Relaxed structures: Ba2In2O5

In Ba2In2O5, every Ba atom was replaced by Sr or Pb. Each began in the structure of Ba2In2O5, and the atoms and the lattice relaxed within its symmetry.

Ba2In2O5 (Ima2), relaxed in PBE+D3 (CP2K):
{"group": "Ima2", "cell": {"a": 16.941, "b": 6.235, "c": 6.049}, "sites": [["Ba", "8c", 0.1094, 0.5167, 0.0192], ["In", "4a", 0, 0, 0.0244], ["In", "4b", 0.25, 0.0646, 0.9942], ["O", "4b", 0.25, 0.1296, 0.6486], ["O", "8c", 0.0084, 0.245, 0.7699], ["O", "8c", 0.1378, 0.5565, 0.5507]]}

Sr2In2O5 (Ima2), relaxed in PBE+D3 (CP2K):
{"group": "Ima2", "cell": {"a": 15.943, "b": 6.163, "c": 5.922}, "sites": [["In", "4a", 0, 0, 0.0245], ["In", "4b", 0.25, 0.0643, 0.985], ["O", "4b", 0.25, 0.1161, 0.6263], ["O", "8c", 0.0177, 0.2428, 0.7698], ["O", "8c", 0.1391, 0.5823, 0.5759], ["Sr", "8c", 0.1076, 0.5264, 0.0098]]}

Pb2In2O5 (Ima2), relaxed in r2SCAN (VASP):
{"group": "Ima2", "cell": {"a": 16.025, "b": 6.163, "c": 5.932}, "sites": [["In", "4a", 0, 0, 0.0175], ["In", "4b", 0.25, 0.0738, 0.9831], ["O", "4b", 0.25, 0.1239, 0.6382], ["O", "8c", 0.0062, 0.2344, 0.2933], ["O", "8c", 0.1391, 0.5715, 0.5778], ["Pb", "8c", 0.1085, 0.5407, 0.9828]]}

Pb2In2O5 (Ima2), relaxed in PBEsol (VASP):
{"group": "Ima2", "cell": {"a": 15.868, "b": 6.171, "c": 5.901}, "sites": [["In", "4a", 0, 0, 0.9836], ["In", "4b", 0.25, 0.5745, 0.5187], ["O", "4b", 0.25, 0.6207, 0.8673], ["O", "8c", 0.0083, 0.7339, 0.2071], ["O", "8c", 0.1391, 0.0729, 0.9196], ["Pb", "8c", 0.1081, 0.0398, 0.5151]]}

Pb2In2O5 (Ima2), relaxed in PBE+D3 (CP2K):
{"group": "Ima2", "cell": {"a": 16.132, "b": 6.274, "c": 6.004}, "sites": [["In", "4a", 0, 0, 0.9841], ["In", "4b", 0.25, 0.575, 0.5188], ["O", "4b", 0.25, 0.6222, 0.8659], ["O", "8c", 0.0084, 0.7319, 0.204], ["O", "8c", 0.1394, 0.0721, 0.9211], ["Pb", "8c", 0.1088, 0.0396, 0.5171]]}

Sr2In2O5 (Ima2), held on the lattice of Ba2In2O5, relaxed in r2SCAN (VASP):
{"group": "Ima2", "cell": {"a": 16.711, "b": 6.145, "c": 5.989}, "sites": [["In", "4a", 0, 0, 0.9727], ["In", "4b", 0.25, 0.5655, 0.5146], ["O", "4b", 0.25, 0.6177, 0.869], ["O", "8c", 0.0108, 0.7473, 0.7238], ["O", "8c", 0.139, 0.0674, 0.9386], ["Sr", "8c", 0.1068, 0.0278, 0.4861]]}

Sr2In2O5 (Ima2), held on the lattice of Ba2In2O5, relaxed in PBE+D3 (CP2K):
{"group": "Ima2", "cell": {"a": 16.941, "b": 6.235, "c": 6.05}, "sites": [["In", "4a", 0, 0, 0.0251], ["In", "4b", 0.25, 0.0659, 0.987], ["O", "4b", 0.25, 0.1155, 0.6302], ["O", "8c", 0.0112, 0.247, 0.7743], ["O", "8c", 0.14, 0.571, 0.5693], ["Sr", "8c", 0.1076, 0.5304, 0.0086]]}
